Relaxed structures: TiMoS2Te2

Biaxial strain was applied to TiMoS2Te2 in the (0001) plane. Positive strain is tensile. Indices refer to the conventional cell of the ordered crystal (P-6m2). The atoms and the rest of the lattice relaxed, so that the only stress is the imposed one.

TiMoS2Te2 (P-6m2), spin-polarized, relaxed in LDA (CP2K):
{"group": "P-6m2", "cell": {"a": 3.399, "c": 12.403}, "sites": [["Mo", "1e", "2/3", "1/3", 0], ["S", "2i", "2/3", "1/3", 0.3833], ["Te", "2h", "1/3", "2/3", 0.1488], ["Ti", "1d", "1/3", "2/3", 0.5]]}

TiMoS2Te2 (P-6m2), -1.5% biaxial strain in the (0001) plane, spin-polarized, relaxed in PBE+D3(BJ) (VASP):
{"group": "P-6m2", "cell": {"a": 3.35, "c": 12.55}, "sites": [["Mo", "1e", "2/3", "1/3", 0], ["S", "2i", "2/3", "1/3", 0.3816], ["Te", "2h", "1/3", "2/3", 0.1506], ["Ti", "1d", "1/3", "2/3", 0.5]]}

TiMoS2Te2 (P-6m2), -1.5% biaxial strain in the (0001) plane, spin-polarized, relaxed in LDA (CP2K):
{"group": "P-6m2", "cell": {"a": 3.346, "c": 12.551}, "sites": [["Mo", "1e", "2/3", "1/3", 0], ["S", "2i", "2/3", "1/3", 0.3834], ["Te", "2h", "1/3", "2/3", 0.1493], ["Ti", "1d", "1/3", "2/3", 0.5]]}

TiMoS2Te2 (P-6m2), -0.75% biaxial strain in the (0001) plane, spin-polarized, relaxed in PBE+D3(BJ) (VASP):
{"group": "P-6m2", "cell": {"a": 3.376, "c": 12.47}, "sites": [["Mo", "1e", "2/3", "1/3", 0], ["S", "2i", "2/3", "1/3", 0.3815], ["Te", "2h", "1/3", "2/3", 0.1504], ["Ti", "1d", "1/3", "2/3", 0.5]]}

TiMoS2Te2 (P-6m2), -0.75% biaxial strain in the (0001) plane, spin-polarized, relaxed in LDA (CP2K):
{"group": "P-6m2", "cell": {"a": 3.372, "c": 12.476}, "sites": [["Mo", "1e", "2/3", "1/3", 0], ["S", "2i", "2/3", "1/3", 0.3833], ["Te", "2h", "1/3", "2/3", 0.1491], ["Ti", "1d", "1/3", "2/3", 0.5]]}

TiMoS2Te2 (P-6m2), +0.75% biaxial strain in the (0001) plane, spin-polarized, relaxed in PBE+D3(BJ) (VASP):
{"group": "P-6m2", "cell": {"a": 3.427, "c": 12.359}, "sites": [["Mo", "1e", "2/3", "1/3", 0], ["S", "2i", "2/3", "1/3", 0.3816], ["Te", "2h", "1/3", "2/3", 0.1495], ["Ti", "1d", "1/3", "2/3", 0.5]]}

TiMoS2Te2 (P-6m2), +0.75% biaxial strain in the (0001) plane, spin-polarized, relaxed in LDA (CP2K):
{"group": "P-6m2", "cell": {"a": 3.422, "c": 12.353}, "sites": [["Mo", "1e", "2/3", "1/3", 0], ["S", "2i", "2/3", "1/3", 0.3833], ["Te", "2h", "1/3", "2/3", 0.1484], ["Ti", "1d", "1/3", "2/3", 0.5]]}

TiMoS2Te2 (P-6m2), +1.5% biaxial strain in the (0001) plane, spin-polarized, relaxed in PBE+D3(BJ) (VASP):
{"group": "P-6m2", "cell": {"a": 3.452, "c": 12.307}, "sites": [["Mo", "1e", "2/3", "1/3", 0], ["S", "2i", "2/3", "1/3", 0.3817], ["Te", "2h", "1/3", "2/3", 0.1491], ["Ti", "1d", "1/3", "2/3", 0.5]]}

TiMoS2Te2 (P-6m2), +1.5% biaxial strain in the (0001) plane, spin-polarized, relaxed in LDA (CP2K):
{"group": "P-6m2", "cell": {"a": 3.448, "c": 12.299}, "sites": [["Mo", "1e", "2/3", "1/3", 0], ["S", "2i", "2/3", "1/3", 0.3834], ["Te", "2h", "1/3", "2/3", 0.1481], ["Ti", "1d", "1/3", "2/3", 0.5]]}

TiMoS2Te2 (P-6m2), +1.5% biaxial strain in the (0001) plane, other dimensions held, spin-polarized, relaxed in PBE+D3(BJ) (VASP):
{"group": "P-6m2", "cell": {"a": 3.452, "c": 12.417}, "sites": [["Mo", "1e", "2/3", "1/3", 0], ["S", "2i", "2/3", "1/3", 0.3825], ["Te", "2h", "1/3", "2/3", 0.1481], ["Ti", "1d", "1/3", "2/3", 0.5]]}

TiMoS2Te2 (P-6m2), +1.5% biaxial strain in the (0001) plane, other dimensions held, spin-polarized, relaxed in LDA (CP2K):
{"group": "P-6m2", "cell": {"a": 3.448, "c": 12.408}, "sites": [["Mo", "1e", "2/3", "1/3", 0], ["S", "2i", "2/3", "1/3", 0.3841], ["Te", "2h", "1/3", "2/3", 0.147], ["Ti", "1d", "1/3", "2/3", 0.5]]}
